Relaxed structures: Ag2CuSn

Biaxial strain was applied to Ag2CuSn in the (010) plane. Positive strain is tensile. Indices refer to the conventional cell of the ordered crystal (Pmm2). The atoms and the rest of the lattice relaxed, so that the only stress is the imposed one.

Ag2CuSn (Pmm2), +1% biaxial strain in the (010) plane, relaxed in PBE (VASP):
{"group": "Pmm2", "cell": {"a": 4.765, "b": 5.923, "c": 5.125}, "sites": [["Ag", "1b", 0, 0.5, 0.32], ["Ag", "1c", 0.5, 0, 0.6805], ["Ag", "2g", 0, 0.2515, 0.8406], ["Cu", "2h", 0.5, 0.248, 0.1654], ["Sn", "1a", 0, 0, 0.3222], ["Sn", "1d", 0.5, 0.5, 0.6655]]}

Ag2CuSn (Pmm2), +1% biaxial strain in the (010) plane, relaxed in PBE+D3 (CP2K):
{"group": "Pmm2", "cell": {"a": 4.753, "b": 5.824, "c": 5.087}, "sites": [["Ag", "1b", 0, 0.5, 0.3182], ["Ag", "1c", 0.5, 0, 0.6831], ["Ag", "2g", 0, 0.2516, 0.8342], ["Cu", "2h", 0.5, 0.2441, 0.1722], ["Sn", "1a", 0, 0, 0.3198], ["Sn", "1d", 0.5, 0.5, 0.6662]]}

Ag2CuSn (Pmm2), +2% biaxial strain in the (010) plane, relaxed in PBE (VASP):
{"group": "Pmm2", "cell": {"a": 4.812, "b": 5.871, "c": 5.175}, "sites": [["Ag", "1b", 0, 0.5, 0.3189], ["Ag", "1c", 0.5, 0, 0.6836], ["Ag", "2g", 0, 0.2516, 0.8406], ["Cu", "2h", 0.5, 0.2477, 0.1654], ["Sn", "1a", 0, 0, 0.3234], ["Sn", "1d", 0.5, 0.5, 0.6621]]}

Ag2CuSn (Pmm2), +3% biaxial strain in the (010) plane, relaxed in PBE (VASP):
{"group": "Pmm2", "cell": {"a": 4.859, "b": 5.825, "c": 5.226}, "sites": [["Ag", "1b", 0, 0.5, 0.317], ["Ag", "1c", 0.5, 0, 0.6885], ["Ag", "2g", 0, 0.2516, 0.8404], ["Cu", "2h", 0.5, 0.2477, 0.1658], ["Sn", "1a", 0, 0, 0.3246], ["Sn", "1d", 0.5, 0.5, 0.6576]]}

Ag2CuSn (Pmm2), +3% biaxial strain in the (010) plane, relaxed in PBE+D3 (CP2K):
{"group": "Pmm2", "cell": {"a": 4.847, "b": 5.737, "c": 5.188}, "sites": [["Ag", "1b", 0, 0.5, 0.3138], ["Ag", "1c", 0.5, 0, 0.6935], ["Ag", "2g", 0, 0.2518, 0.8335], ["Cu", "2h", 0.5, 0.2354, 0.1732], ["Sn", "1a", 0, 0, 0.3231], ["Sn", "1d", 0.5, 0.5, 0.6562]]}

Ag2CuSn (Pmm2), +3% biaxial strain in the (010) plane, other dimensions held, relaxed in PBE (VASP):
{"group": "Pmm2", "cell": {"a": 4.859, "b": 5.987, "c": 5.226}, "sites": [["Ag", "1b", 0, 0.5, 0.3171], ["Ag", "1c", 0.5, 0, 0.687], ["Ag", "2g", 0, 0.2518, 0.8404], ["Cu", "2h", 0.5, 0.2467, 0.1656], ["Sn", "1a", 0, 0, 0.3222], ["Sn", "1d", 0.5, 0.5, 0.6617]]}

Ag2CuSn (Pmm2), +3% biaxial strain in the (010) plane, other dimensions held, relaxed in PBE+D3 (CP2K):
{"group": "Pmm2", "cell": {"a": 4.847, "b": 5.882, "c": 5.188}, "sites": [["Ag", "1b", 0, 0.5, 0.3137], ["Ag", "1c", 0.5, 0, 0.6914], ["Ag", "2g", 0, 0.2521, 0.8329], ["Cu", "2h", 0.5, 0.2322, 0.1738], ["Sn", "1a", 0, 0, 0.3209], ["Sn", "1d", 0.5, 0.5, 0.6606]]}
